Relaxed structures: ZnSiN2

One point defect at a time was put into ZnSiN2: N vacancy (next to 1 Si); Zn vacancy. The perfect cell has 28 atoms. Its lattice was held, and the atoms relaxed.

A neutral Zn vacancy in ZnSiN2 (R3m), 28-atom cell, spin-polarized, relaxed in PBEsol (GPAW):
{"group": "R3", "cell": {"a": 8.1, "c": 15.474}, "sites": [["N", "3a", 0, 0, 0.305], ["N", "3a", 0, 0, 0.8275], ["N", "9b", 0.0435, 0.8174, 0.4961], ["N", "9b", 0.0472, 0.8095, 0.9779], ["N", "9b", 0.1421, 0.4265, 0.3119], ["N", "9b", 0.1462, 0.424, 0.8279], ["Si", "3a", 0, 0, 0.9372], ["Si", "9b", 0.0474, 0.8128, 0.6039], ["Si", "9b", 0.148, 0.4328, 0.9373], ["Zn", "9b", 0.0575, 0.8102, 0.1134], ["Zn", "9b", 0.1425, 0.4188, 0.447]]}
